Relaxed structures: YScIn2N4

Biaxial strain was applied to YScIn2N4 in the (0001) plane. Positive strain is tensile. The atoms and the rest of the lattice relaxed, so that the only stress is the imposed one.

YScIn2N4 (R3m), relaxed in r2SCAN (VASP):
{"group": "R3m", "cell": {"a": 3.329, "c": 64.268}, "sites": [["In", "3a", 0, 0, 0.1246], ["In", "3a", 0, 0, 0.4996], ["In", "3a", 0, 0, 0.6246], ["In", "3a", 0, 0, 0.7495], ["N", "3a", 0, 0, 0.0616], ["N", "3a", 0, 0, 0.187], ["N", "3a", 0, 0, 0.3119], ["N", "3a", 0, 0, 0.4368], ["N", "3a", 0, 0, 0.5641], ["N", "3a", 0, 0, 0.6891], ["N", "3a", 0, 0, 0.8119], ["N", "3a", 0, 0, 0.9366], ["Sc", "3a", 0, 0, 0.2511], ["Sc", "3a", 0, 0, 0.3761], ["Y", "3a", 0, 0, 0.0003], ["Y", "3a", 0, 0, 0.8753]]}

YScIn2N4 (R3m), relaxed in PBEsol (VASP):
{"group": "R3m", "cell": {"a": 3.314, "c": 63.815}, "sites": [["In", "3a", 0, 0, 0.2507], ["In", "3a", 0, 0, 0.3754], ["In", "3a", 0, 0, 0.5001], ["In", "3a", 0, 0, 0.8754], ["N", "3a", 0, 0, 0.0635], ["N", "3a", 0, 0, 0.188], ["N", "3a", 0, 0, 0.311], ["N", "3a", 0, 0, 0.4358], ["N", "3a", 0, 0, 0.5634], ["N", "3a", 0, 0, 0.688], ["N", "3a", 0, 0, 0.8127], ["N", "3a", 0, 0, 0.9388], ["Sc", "3a", 0, 0, 0.6241], ["Sc", "3a", 0, 0, 0.7488], ["Y", "3a", 0, 0, 0.1245], ["Y", "3a", 0, 0, 0.9998]]}

YScIn2N4 (R3m), +1% biaxial strain in the (0001) plane, relaxed in r2SCAN (VASP):
{"group": "R3m", "cell": {"a": 3.363, "c": 63.933}, "sites": [["In", "3a", 0, 0, 0.2505], ["In", "3a", 0, 0, 0.3754], ["In", "3a", 0, 0, 0.5004], ["In", "3a", 0, 0, 0.8754], ["N", "3a", 0, 0, 0.0634], ["N", "3a", 0, 0, 0.1881], ["N", "3a", 0, 0, 0.3109], ["N", "3a", 0, 0, 0.4359], ["N", "3a", 0, 0, 0.5632], ["N", "3a", 0, 0, 0.6881], ["N", "3a", 0, 0, 0.813], ["N", "3a", 0, 0, 0.9384], ["Sc", "3a", 0, 0, 0.6239], ["Sc", "3a", 0, 0, 0.7489], ["Y", "3a", 0, 0, 0.1247], ["Y", "3a", 0, 0, 0.9997]]}

YScIn2N4 (R3m), +1% biaxial strain in the (0001) plane, relaxed in PBEsol (VASP):
{"group": "R3m", "cell": {"a": 3.347, "c": 63.455}, "sites": [["In", "3a", 0, 0, 0.2507], ["In", "3a", 0, 0, 0.3754], ["In", "3a", 0, 0, 0.5001], ["In", "3a", 0, 0, 0.8754], ["N", "3a", 0, 0, 0.0635], ["N", "3a", 0, 0, 0.188], ["N", "3a", 0, 0, 0.3111], ["N", "3a", 0, 0, 0.4358], ["N", "3a", 0, 0, 0.5634], ["N", "3a", 0, 0, 0.688], ["N", "3a", 0, 0, 0.8127], ["N", "3a", 0, 0, 0.9388], ["Sc", "3a", 0, 0, 0.624], ["Sc", "3a", 0, 0, 0.7488], ["Y", "3a", 0, 0, 0.1245], ["Y", "3a", 0, 0, 0.9998]]}

YScIn2N4 (R3m), +2% biaxial strain in the (0001) plane, relaxed in r2SCAN (VASP):
{"group": "R3m", "cell": {"a": 3.396, "c": 63.601}, "sites": [["In", "3a", 0, 0, 0.1246], ["In", "3a", 0, 0, 0.4997], ["In", "3a", 0, 0, 0.6246], ["In", "3a", 0, 0, 0.7495], ["N", "3a", 0, 0, 0.0616], ["N", "3a", 0, 0, 0.187], ["N", "3a", 0, 0, 0.312], ["N", "3a", 0, 0, 0.4368], ["N", "3a", 0, 0, 0.564], ["N", "3a", 0, 0, 0.689], ["N", "3a", 0, 0, 0.8119], ["N", "3a", 0, 0, 0.9366], ["Sc", "3a", 0, 0, 0.2512], ["Sc", "3a", 0, 0, 0.3761], ["Y", "3a", 0, 0, 0.0003], ["Y", "3a", 0, 0, 0.8753]]}

YScIn2N4 (R3m), +2% biaxial strain in the (0001) plane, relaxed in PBEsol (VASP):
{"group": "R3m", "cell": {"a": 3.38, "c": 63.097}, "sites": [["In", "3a", 0, 0, 0.2507], ["In", "3a", 0, 0, 0.3754], ["In", "3a", 0, 0, 0.5001], ["In", "3a", 0, 0, 0.8754], ["N", "3a", 0, 0, 0.0636], ["N", "3a", 0, 0, 0.188], ["N", "3a", 0, 0, 0.3111], ["N", "3a", 0, 0, 0.4358], ["N", "3a", 0, 0, 0.5634], ["N", "3a", 0, 0, 0.688], ["N", "3a", 0, 0, 0.8127], ["N", "3a", 0, 0, 0.9388], ["Sc", "3a", 0, 0, 0.624], ["Sc", "3a", 0, 0, 0.7487], ["Y", "3a", 0, 0, 0.1245], ["Y", "3a", 0, 0, 0.9998]]}

YScIn2N4 (R3m), +3% biaxial strain in the (0001) plane, relaxed in r2SCAN (VASP):
{"group": "R3m", "cell": {"a": 3.429, "c": 63.267}, "sites": [["In", "3a", 0, 0, 0.2505], ["In", "3a", 0, 0, 0.3754], ["In", "3a", 0, 0, 0.5003], ["In", "3a", 0, 0, 0.8754], ["N", "3a", 0, 0, 0.0634], ["N", "3a", 0, 0, 0.1881], ["N", "3a", 0, 0, 0.311], ["N", "3a", 0, 0, 0.436], ["N", "3a", 0, 0, 0.5633], ["N", "3a", 0, 0, 0.688], ["N", "3a", 0, 0, 0.813], ["N", "3a", 0, 0, 0.9385], ["Sc", "3a", 0, 0, 0.6239], ["Sc", "3a", 0, 0, 0.7488], ["Y", "3a", 0, 0, 0.1247], ["Y", "3a", 0, 0, 0.9997]]}

YScIn2N4 (R3m), +3% biaxial strain in the (0001) plane, relaxed in PBEsol (VASP):
{"group": "R3m", "cell": {"a": 3.413, "c": 62.738}, "sites": [["In", "3a", 0, 0, 0.1246], ["In", "3a", 0, 0, 0.5], ["In", "3a", 0, 0, 0.6246], ["In", "3a", 0, 0, 0.7493], ["N", "3a", 0, 0, 0.0611], ["N", "3a", 0, 0, 0.1873], ["N", "3a", 0, 0, 0.312], ["N", "3a", 0, 0, 0.4366], ["N", "3a", 0, 0, 0.5641], ["N", "3a", 0, 0, 0.6888], ["N", "3a", 0, 0, 0.812], ["N", "3a", 0, 0, 0.9364], ["Sc", "3a", 0, 0, 0.2513], ["Sc", "3a", 0, 0, 0.376], ["Y", "3a", 0, 0, 0.0002], ["Y", "3a", 0, 0, 0.8755]]}

YScIn2N4 (R3m), +3% biaxial strain in the (0001) plane, other dimensions held, relaxed in r2SCAN (VASP):
{"group": "R3m", "cell": {"a": 3.429, "c": 64.268}, "sites": [["In", "3a", 0, 0, 0.2505], ["In", "3a", 0, 0, 0.3754], ["In", "3a", 0, 0, 0.5003], ["In", "3a", 0, 0, 0.8754], ["N", "3a", 0, 0, 0.0634], ["N", "3a", 0, 0, 0.1881], ["N", "3a", 0, 0, 0.3111], ["N", "3a", 0, 0, 0.436], ["N", "3a", 0, 0, 0.5633], ["N", "3a", 0, 0, 0.688], ["N", "3a", 0, 0, 0.8129], ["N", "3a", 0, 0, 0.9385], ["Sc", "3a", 0, 0, 0.6239], ["Sc", "3a", 0, 0, 0.7488], ["Y", "3a", 0, 0, 0.1246], ["Y", "3a", 0, 0, 0.9997]]}

YScIn2N4 (R3m), +3% biaxial strain in the (0001) plane, other dimensions held, relaxed in PBEsol (VASP):
{"group": "R3m", "cell": {"a": 3.413, "c": 63.815}, "sites": [["In", "3a", 0, 0, 0.1247], ["In", "3a", 0, 0, 0.5], ["In", "3a", 0, 0, 0.6247], ["In", "3a", 0, 0, 0.7493], ["N", "3a", 0, 0, 0.0611], ["N", "3a", 0, 0, 0.1874], ["N", "3a", 0, 0, 0.3121], ["N", "3a", 0, 0, 0.4366], ["N", "3a", 0, 0, 0.5641], ["N", "3a", 0, 0, 0.6888], ["N", "3a", 0, 0, 0.812], ["N", "3a", 0, 0, 0.9364], ["Sc", "3a", 0, 0, 0.2513], ["Sc", "3a", 0, 0, 0.376], ["Y", "3a", 0, 0, 0.0003], ["Y", "3a", 0, 0, 0.8756]]}
